Orthorhombic MgZnHgTe3 from first principles

This crystal was built from PbCdHgS3 (Imm2; itself made from CdS by substitution) by replacing S by Te, then replacing Cd by Zn, then replacing Pb by Mg.

Method
Structure relaxed by PBEsol in our DFT code. Also run on that structure: the hybrid HSE06@PBE (GPAW). Relaxed separately: the machine-learned potential PET-OMat-S and r2SCAN (our DFT code).

Computing times, on virtual CPUs of a shared Intel Xeon (Granite Rapids) server
Method | k-points | One run
PBEsol (our DFT code) | 6×6×6 | 1.7 min on 1 CPU
r2SCAN (our DFT code) | 6×6×6 | 1.8 min on 1 CPU
HSE06@PBE (GPAW) | 3×3×3 | not given
PET-OMat-S | n/a | under 1 s on 1 CPU
One run is the wall time to compute the 6-atom cell from scratch, at fixed geometry with those k-points, plus any analysis of its bands, orbitals and charges, which differs between methods.

Spin-orbit coupling is left out of the properties listed below, though the crystal holds Hg and Te.

Structure
The crystal is orthorhombic (Imm2). Its primitive cell in extended XYZ format, in Å:
6
Lattice="0 -4.4664 0 -4.4849 0 0 2.2424 -2.2332 -9.5346" pbc="T T T"
Te 0 -2.233 -4.933
Te -2.242 -4.466 -7.801
Te -2.242 -4.466 -1.553
Zn 0 -4.466 -6.366
Hg -2.242 -2.233 -3.255
Mg -2.242 -2.233 -9.463

Mg has 4 Te at 2.77 to 2.78 Å; Zn has 4 Te at 2.65 to 2.66 Å; Hg has 4 Te at 2.80 to 2.81 Å.

Stability
At 0 K, PET-OMat-S finds no imaginary vibration in a supercell of 24 atoms.

Properties
Band gap (eV): PBEsol gives 0.67, HSE06@PBE gives 1.54, r2SCAN gives 1.12
Formation energy (eV/atom): PBEsol gives −0.439, PET-OMat-S gives −0.491, r2SCAN gives −0.589
Volume per atom (Å³): PBEsol gives 31.83, PET-OMat-S gives 33.55, r2SCAN gives 32.53
Bulk modulus (GPa): PET-OMat-S gives 36
Harmonic-mean electron mass (m_e): PBEsol gives 0.067
Harmonic-mean hole mass (m_e): PBEsol gives 0.16

In PBEsol the gap is direct; the valence edge is mainly Te p; the conduction edge is mainly Te s, Hg s and Zn s.